Magnetic moments of FeNbO3 (Cmcm)

The starting structure is that of AgNbO3 (Cmcm), with Ag replaced by Fe.

VASP relaxed the atoms and the lattice in PBE+U, with PBE PAW potentials (O, Fe_pv, Nb_pv), a 520 eV cutoff, Gaussian smearing of 0.05 eV, U = 5.3 eV on Fe d and 4×4×3 k-points along the computed cell's own vectors. r2SCAN was run once at that geometry, with no U, from the same starting spins. The spins are collinear and spin–orbit coupling is left out, so no moment has an orbital part. An atom's moment is the part within a sphere round it, so the atoms' moments needn't add up to the cell's. In a test, such moments on V to Ni lay typically 0.2 to 0.4 μB from measured ordered moments. In a test, a search of spin orders like the one below ended with antiparallel spins for three in four known antiferromagnets, and with parallel ones for seven in eight ferromagnets.

Computing times, on virtual CPUs of a shared Intel Xeon server
Method | k-points | Work | Runs | Total CPU time
PBE+U (VASP) | 4×4×3 | 1 cell of 20 atoms, relaxed | 6 | 9.7 h
r2SCAN (VASP) | 4×4×3 | 1 cell of 20 atoms, fixed geometry | 1 | 4.5 h
A total includes any relaxation, mostly from another method's geometry, and further runs for band edges, spin states, other properties or references, whose cells and meshes can differ.

A machine-learned potential finds that the relaxed structure, once disturbed, distorts and gains about 40 meV per atom or more. In a metal, r2SCAN tends to overstate moments. The PBE+U formation energy is against the pure elements, each relaxed by the same method but with no U on Fe. It includes the fitted corrections of Wang et al. (2021) that the Materials Project uses: −0.687 eV for each O and −2.256 eV for each Fe. In a test on known compounds, such values lay typically 0.05 eV per atom from measured enthalpies, and over 0.18 in one case of ten. It doesn't show whether the crystal is stable against other compounds.

The crystal is orthorhombic, Cmcm (No. 63), with a = 7.672 Å, b = 7.830 Å, c = 7.858 Å. These and the sites are of the conventional cell, and the computed one has 20 atoms.

Element | Site | Position | Spin moment in PBE+U (μB) | Spin moment in r2SCAN (μB)
O | 8e | 0.3282, 0, 0 | 0.03 | 0.05
O | 8f | 0, 0.1740, 0.5673 | 0.03 | 0.06
O | 8g | 0.1788, 0.2245, 1/4 | 0.03 | 0.06
Fe | 4c | 0, 0.0170, 1/4 | 3.70 | 3.48
Fe | 4c | 0, 0.4576, 1/4 | 3.59 | 3.31
Nb | 8d | 1/4, 1/4, 0 | −0.42 | −0.59

Net spin moment of the 20-atom cell: PBE+U gives 13.46 μB, r2SCAN gives 12.17 μB
Formation energy: PBE+U gives −2.202 eV/atom
Volume: PBE+U gives 11.80 Å³ per atom

In PBE+U the state given has antiparallel spins that don't cancel, and no gap or one of under 0.1 eV. Its spins started with sizes of 5 μB on Fe and 0.6 μB on Nb. The crystal was first relaxed from a start with parallel spins, and two other patterns of signs were then tried at that geometry. The first state is the one given. The nearest other had antiparallel spins that cancel, and lay 8 meV per atom of Fe or Nb above it. So small a difference leaves the true order open. The relaxation kept the symmetry of the atoms and their starting spins. Any distortions of under 0.02 Å were then averaged out. r2SCAN reached another spin state than PBE+U did.